Relaxed structures: CrRu2MgZn

Biaxial strain was applied to CrRu2MgZn in the (100) plane. Positive strain is tensile. Indices refer to the conventional cell of the ordered crystal (Pmmn). On the tetragonal axes of the simpler crystal in which Mg and Zn aren't told apart, (100) is of the type {100}. The atoms and the rest of the lattice relaxed, so that the only stress is the imposed one.

CrRu2MgZn (Pmmn), relaxed in r2SCAN:
{"group": "Pmmn", "origin": 2, "cell": {"a": 2.95, "b": 16.185, "c": 5.861}, "sites": [["Cr", "2a", 0.25, 0.25, 0.3728], ["Cr", "2a", 0.25, 0.25, 0.8647], ["Mg", "4e", 0.25, 0.0577, 0.3624], ["Ru", "4e", 0.25, 0.6604, 0.3745], ["Ru", "4e", 0.25, 0.6636, 0.8816], ["Zn", "4e", 0.25, 0.0589, 0.8804]]}

CrRu2MgZn (Pmmn), relaxed in HSE06:
{"group": "Pmmn", "origin": 2, "cell": {"a": 2.962, "b": 16.098, "c": 5.886}, "sites": [["Cr", "2a", 0.25, 0.25, 0.3757], ["Cr", "2a", 0.25, 0.25, 0.8702], ["Mg", "4e", 0.25, 0.0592, 0.3636], ["Ru", "4e", 0.25, 0.6624, 0.3762], ["Ru", "4e", 0.25, 0.665, 0.8804], ["Zn", "4e", 0.25, 0.0616, 0.8788]]}

CrRu2MgZn (Pmmn), relaxed in HSEsol:
{"group": "Pmmn", "origin": 2, "cell": {"a": 2.939, "b": 15.912, "c": 5.843}, "sites": [["Cr", "2a", 0.25, 0.25, 0.3754], ["Cr", "2a", 0.25, 0.25, 0.8695], ["Mg", "4e", 0.25, 0.0584, 0.3634], ["Ru", "4e", 0.25, 0.6618, 0.3754], ["Ru", "4e", 0.25, 0.6645, 0.8803], ["Zn", "4e", 0.25, 0.0607, 0.8799]]}

CrRu2MgZn (Pmmn), +0.75% biaxial strain in the (100) plane, relaxed in r2SCAN:
{"group": "Pmmn", "origin": 2, "cell": {"a": 2.931, "b": 16.303, "c": 5.903}, "sites": [["Cr", "2a", 0.25, 0.25, 0.3732], ["Cr", "2a", 0.25, 0.25, 0.8647], ["Mg", "4e", 0.25, 0.0582, 0.3616], ["Ru", "4e", 0.25, 0.6608, 0.375], ["Ru", "4e", 0.25, 0.6642, 0.882], ["Zn", "4e", 0.25, 0.0599, 0.8803]]}

CrRu2MgZn (Pmmn), +0.75% biaxial strain in the (100) plane, relaxed in PBEsol:
{"group": "Pmmn", "origin": 2, "cell": {"a": 2.882, "b": 16.61, "c": 5.826}, "sites": [["Cr", "2a", 0.25, 0.25, 0.3752], ["Cr", "2a", 0.25, 0.25, 0.8616], ["Mg", "4e", 0.25, 0.0586, 0.3603], ["Ru", "4e", 0.25, 0.6602, 0.3753], ["Ru", "4e", 0.25, 0.6647, 0.883], ["Zn", "4e", 0.25, 0.0605, 0.8809]]}

CrRu2MgZn (Pmmn), +0.75% biaxial strain in the (100) plane, relaxed in HSE06:
{"group": "Pmmn", "origin": 2, "cell": {"a": 2.941, "b": 16.231, "c": 5.928}, "sites": [["Cr", "2a", 0.25, 0.25, 0.3758], ["Cr", "2a", 0.25, 0.25, 0.8702], ["Mg", "4e", 0.25, 0.0598, 0.3631], ["Ru", "4e", 0.25, 0.6629, 0.377], ["Ru", "4e", 0.25, 0.6655, 0.8807], ["Zn", "4e", 0.25, 0.0627, 0.8785]]}

CrRu2MgZn (Pmmn), +0.75% biaxial strain in the (100) plane, relaxed in HSEsol:
{"group": "Pmmn", "origin": 2, "cell": {"a": 2.92, "b": 16.06, "c": 5.878}, "sites": [["Cr", "2a", 0.25, 0.25, 0.3756], ["Cr", "2a", 0.25, 0.25, 0.8695], ["Mg", "4e", 0.25, 0.059, 0.3628], ["Ru", "4e", 0.25, 0.6624, 0.3763], ["Ru", "4e", 0.25, 0.6652, 0.8806], ["Zn", "4e", 0.25, 0.0619, 0.8794]]}

CrRu2MgZn (Pmmn), +1.5% biaxial strain in the (100) plane, relaxed in r2SCAN:
{"group": "Pmmn", "origin": 2, "cell": {"a": 2.913, "b": 16.425, "c": 5.947}, "sites": [["Cr", "2a", 0.25, 0.25, 0.3737], ["Cr", "2a", 0.25, 0.25, 0.8648], ["Mg", "4e", 0.25, 0.0587, 0.3608], ["Ru", "4e", 0.25, 0.6612, 0.3756], ["Ru", "4e", 0.25, 0.6647, 0.8824], ["Zn", "4e", 0.25, 0.0609, 0.8801]]}

CrRu2MgZn (Pmmn), +1.5% biaxial strain in the (100) plane, relaxed in PBEsol:
{"group": "Pmmn", "origin": 2, "cell": {"a": 2.864, "b": 16.734, "c": 5.87}, "sites": [["Cr", "2a", 0.25, 0.25, 0.3766], ["Cr", "2a", 0.25, 0.25, 0.8597], ["Mg", "4e", 0.25, 0.059, 0.3589], ["Ru", "4e", 0.25, 0.6602, 0.3759], ["Ru", "4e", 0.25, 0.6655, 0.8835], ["Zn", "4e", 0.25, 0.0615, 0.8813]]}

CrRu2MgZn (Pmmn), +1.5% biaxial strain in the (100) plane, relaxed in HSE06:
{"group": "Pmmn", "origin": 2, "cell": {"a": 2.925, "b": 16.352, "c": 5.972}, "sites": [["Cr", "2a", 0.25, 0.25, 0.3764], ["Cr", "2a", 0.25, 0.25, 0.8707], ["Mg", "4e", 0.25, 0.0604, 0.3624], ["Ru", "4e", 0.25, 0.6634, 0.3779], ["Ru", "4e", 0.25, 0.6662, 0.8811], ["Zn", "4e", 0.25, 0.0639, 0.8779]]}

CrRu2MgZn (Pmmn), +1.5% biaxial strain in the (100) plane, relaxed in HSEsol:
{"group": "Pmmn", "origin": 2, "cell": {"a": 2.902, "b": 16.18, "c": 5.922}, "sites": [["Cr", "2a", 0.25, 0.25, 0.3771], ["Cr", "2a", 0.25, 0.25, 0.8709], ["Mg", "4e", 0.25, 0.0596, 0.3621], ["Ru", "4e", 0.25, 0.6629, 0.3772], ["Ru", "4e", 0.25, 0.6658, 0.881], ["Zn", "4e", 0.25, 0.0631, 0.8791]]}

CrRu2MgZn (Pmmn), +2.25% biaxial strain in the (100) plane, relaxed in r2SCAN:
{"group": "Pmmn", "origin": 2, "cell": {"a": 2.896, "b": 16.546, "c": 5.991}, "sites": [["Cr", "2a", 0.25, 0.25, 0.3741], ["Cr", "2a", 0.25, 0.25, 0.8646], ["Mg", "4e", 0.25, 0.0592, 0.36], ["Ru", "4e", 0.25, 0.6616, 0.3763], ["Ru", "4e", 0.25, 0.6653, 0.8829], ["Zn", "4e", 0.25, 0.062, 0.8798]]}

CrRu2MgZn (Pmmn), +2.25% biaxial strain in the (100) plane, relaxed in PBEsol:
{"group": "Pmmn", "origin": 2, "cell": {"a": 2.844, "b": 16.858, "c": 5.913}, "sites": [["Cr", "2a", 0.25, 0.25, 0.3788], ["Cr", "2a", 0.25, 0.25, 0.8562], ["Mg", "4e", 0.25, 0.0593, 0.357], ["Ru", "4e", 0.25, 0.6599, 0.3767], ["Ru", "4e", 0.25, 0.6666, 0.8839], ["Zn", "4e", 0.25, 0.0626, 0.8823]]}

CrRu2MgZn (Pmmn), +2.25% biaxial strain in the (100) plane, relaxed in HSE06:
{"group": "Pmmn", "origin": 2, "cell": {"a": 2.914, "b": 16.472, "c": 6.016}, "sites": [["Cr", "2a", 0.25, 0.25, 0.3757], ["Cr", "2a", 0.25, 0.25, 0.87], ["Mg", "4e", 0.25, 0.0611, 0.3617], ["Ru", "4e", 0.25, 0.6641, 0.3788], ["Ru", "4e", 0.25, 0.6668, 0.8816], ["Zn", "4e", 0.25, 0.0653, 0.8772]]}

CrRu2MgZn (Pmmn), +2.25% biaxial strain in the (100) plane, relaxed in HSEsol:
{"group": "Pmmn", "origin": 2, "cell": {"a": 2.889, "b": 16.299, "c": 5.965}, "sites": [["Cr", "2a", 0.25, 0.25, 0.3767], ["Cr", "2a", 0.25, 0.25, 0.8704], ["Mg", "4e", 0.25, 0.0603, 0.3614], ["Ru", "4e", 0.25, 0.6635, 0.378], ["Ru", "4e", 0.25, 0.6664, 0.8815], ["Zn", "4e", 0.25, 0.0644, 0.8784]]}

CrRu2MgZn (Pmmn), +2.25% biaxial strain in the (100) plane, other dimensions held, relaxed in r2SCAN:
{"group": "Pmmn", "origin": 2, "cell": {"a": 2.95, "b": 16.546, "c": 5.991}, "sites": [["Cr", "2a", 0.25, 0.25, 0.363], ["Cr", "2a", 0.25, 0.25, 0.8551], ["Mg", "4e", 0.25, 0.0596, 0.359], ["Ru", "4e", 0.25, 0.6627, 0.3772], ["Ru", "4e", 0.25, 0.6657, 0.8831], ["Zn", "4e", 0.25, 0.0637, 0.8771]]}

CrRu2MgZn (Pmmn), +2.25% biaxial strain in the (100) plane, other dimensions held, relaxed in PBEsol:
{"group": "Pmmn", "origin": 2, "cell": {"a": 2.9, "b": 16.858, "c": 5.913}, "sites": [["Cr", "2a", 0.25, 0.25, 0.3671], ["Cr", "2a", 0.25, 0.25, 0.8536], ["Mg", "4e", 0.25, 0.0601, 0.357], ["Ru", "4e", 0.25, 0.662, 0.3787], ["Ru", "4e", 0.25, 0.6663, 0.8851], ["Zn", "4e", 0.25, 0.0644, 0.8768]]}

CrRu2MgZn (Pmmn), +2.25% biaxial strain in the (100) plane, other dimensions held, relaxed in HSE06:
{"group": "Pmmn", "origin": 2, "cell": {"a": 2.961, "b": 16.472, "c": 6.016}, "sites": [["Cr", "2a", 0.25, 0.25, 0.3811], ["Cr", "2a", 0.25, 0.25, 0.8758], ["Mg", "4e", 0.25, 0.0615, 0.3614], ["Ru", "4e", 0.25, 0.6643, 0.3803], ["Ru", "4e", 0.25, 0.667, 0.883], ["Zn", "4e", 0.25, 0.0664, 0.8763]]}

CrRu2MgZn (Pmmn), +2.25% biaxial strain in the (100) plane, other dimensions held, relaxed in HSEsol:
{"group": "Pmmn", "origin": 2, "cell": {"a": 2.94, "b": 16.299, "c": 5.965}, "sites": [["Cr", "2a", 0.25, 0.25, 0.3837], ["Cr", "2a", 0.25, 0.25, 0.8778], ["Mg", "4e", 0.25, 0.0606, 0.361], ["Ru", "4e", 0.25, 0.6638, 0.3798], ["Ru", "4e", 0.25, 0.6666, 0.883], ["Zn", "4e", 0.25, 0.0656, 0.8773]]}
